Relaxed structures: Fe7Co

Biaxial strain was applied to Fe7Co in the (001) plane. Positive strain is tensile. Indices refer to the conventional cell of the ordered crystal (Immm). On the cubic axes of the simpler crystal in which Fe and Co aren't told apart, (001) is of the type {110}. The atoms and the rest of the lattice relaxed, so that the only stress is the imposed one.

Fe7Co (Immm), -0.5% biaxial strain in the (001) plane, spin-polarized, relaxed in PBEsol:
{"group": "Immm", "cell": {"a": 2.784, "b": 3.928, "c": 15.896}, "sites": [["Co", "2a", 0, 0, 0], ["Fe", "2c", 0, 0, 0.5], ["Fe", "4i", 0, 0, 0.2505], ["Fe", "4j", 0, 0.5, 0.1249], ["Fe", "4j", 0, 0.5, 0.3753]]}

Fe7Co (Immm), +0.5% biaxial strain in the (001) plane, spin-polarized, relaxed in PBEsol:
{"group": "Immm", "cell": {"a": 2.812, "b": 3.967, "c": 15.775}, "sites": [["Co", "2a", 0, 0, 0], ["Fe", "2c", 0, 0, 0.5], ["Fe", "4i", 0, 0, 0.2506], ["Fe", "4j", 0, 0.5, 0.1249], ["Fe", "4j", 0, 0.5, 0.3753]]}

Fe7Co (Immm), +1% biaxial strain in the (001) plane, spin-polarized, relaxed in PBEsol:
{"group": "Immm", "cell": {"a": 2.826, "b": 3.987, "c": 15.714}, "sites": [["Co", "2a", 0, 0, 0], ["Fe", "2c", 0, 0, 0.5], ["Fe", "4i", 0, 0, 0.2506], ["Fe", "4j", 0, 0.5, 0.1249], ["Fe", "4j", 0, 0.5, 0.3753]]}

Fe7Co (Immm), +1% biaxial strain in the (001) plane, other dimensions held, spin-polarized, relaxed in PBEsol:
{"group": "Immm", "cell": {"a": 2.826, "b": 3.987, "c": 15.836}, "sites": [["Co", "2a", 0, 0, 0], ["Fe", "2c", 0, 0, 0.5], ["Fe", "4i", 0, 0, 0.2506], ["Fe", "4j", 0, 0.5, 0.125], ["Fe", "4j", 0, 0.5, 0.3754]]}
